Relaxed structures: Ca2HfTiO6

The Ti and Hf atoms of Ca2HfTiO6 were arranged in different patterns on the sites that they share. All patterns used one cell of 20 atoms with 4 of these sites, and the atoms and the lattice relaxed.

Ca2HfTiO6 (I4/m), relaxed in optB88-vdW (SIESTA):
{"group": "I4/m", "cell": {"a": 5.511, "c": 8.03}, "sites": [["Ca", "4d", 0, 0.5, 0.25], ["Hf", "2b", 0, 0, 0.5], ["O", "4e", 0, 0, 0.2437], ["O", "8h", 0.1748, 0.3113, 0], ["Ti", "2a", 0, 0, 0]]}

Ca2HfTiO6 (P4/mcc), unstable to distortion according to a learned potential, relaxed in PBEsol (Quantum ESPRESSO):
{"group": "P4/mcc", "cell": {"a": 5.46, "c": 8.012}, "sites": [["Ca", "4f", 0, 0.5, 0.25], ["Hf", "2b", 0, 0, 0], ["O", "2a", 0, 0, 0.25], ["O", "2c", 0.5, 0.5, 0.25], ["O", "8m", 0.1882, 0.327, 0.5], ["Ti", "2d", 0.5, 0.5, 0]]}

Ca2HfTiO6 (P4/mcc), unstable to distortion according to a learned potential, relaxed in r2SCAN (VASP):
{"group": "P4/mcc", "cell": {"a": 5.482, "c": 8.025}, "sites": [["Ca", "4f", 0, 0.5, 0.25], ["Hf", "2b", 0, 0, 0], ["O", "2a", 0, 0, 0.25], ["O", "2c", 0.5, 0.5, 0.25], ["O", "8m", 0.1907, 0.323, 0.5], ["Ti", "2d", 0.5, 0.5, 0]]}

Ca2HfTiO6 (P4/mcc), unstable to distortion according to a learned potential, relaxed in optB88-vdW (SIESTA):
{"group": "P4/mcc", "cell": {"a": 5.501, "c": 8.078}, "sites": [["Ca", "4f", 0, 0.5, 0.25], ["Hf", "2b", 0, 0, 0], ["O", "2a", 0, 0, 0.25], ["O", "2c", 0.5, 0.5, 0.25], ["O", "8m", 0.1887, 0.3262, 0.5], ["Ti", "2d", 0.5, 0.5, 0]]}

Ca2HfTiO6 (P4/mbm), unstable to distortion according to a learned potential, relaxed in PBEsol (Quantum ESPRESSO):
{"group": "P4/mbm", "cell": {"a": 5.486, "c": 7.938}, "sites": [["Ca", "4f", 0, 0.5, 0.2383], ["Hf", "2b", 0, 0, 0.5], ["O", "4e", 0, 0, 0.2409], ["O", "4g", 0.1951, 0.6951, 0], ["O", "4h", 0.1697, 0.3303, 0.5], ["Ti", "2a", 0, 0, 0]]}

Ca2HfTiO6 (P4/mbm), unstable to distortion according to a learned potential, relaxed in r2SCAN (VASP):
{"group": "P4/mbm", "cell": {"a": 5.505, "c": 7.959}, "sites": [["Ca", "4f", 0, 0.5, 0.2392], ["Hf", "2b", 0, 0, 0.5], ["O", "4e", 0, 0, 0.2417], ["O", "4g", 0.1977, 0.6977, 0], ["O", "4h", 0.1734, 0.3266, 0.5], ["Ti", "2a", 0, 0, 0]]}

Ca2HfTiO6 (P4/mbm), unstable to distortion according to a learned potential, relaxed in optB88-vdW (SIESTA):
{"group": "P4/mbm", "cell": {"a": 5.527, "c": 8.005}, "sites": [["Ca", "4f", 0, 0.5, 0.2384], ["Hf", "2b", 0, 0, 0.5], ["O", "4e", 0, 0, 0.2411], ["O", "4g", 0.1963, 0.6963, 0], ["O", "4h", 0.1704, 0.3296, 0.5], ["Ti", "2a", 0, 0, 0]]}
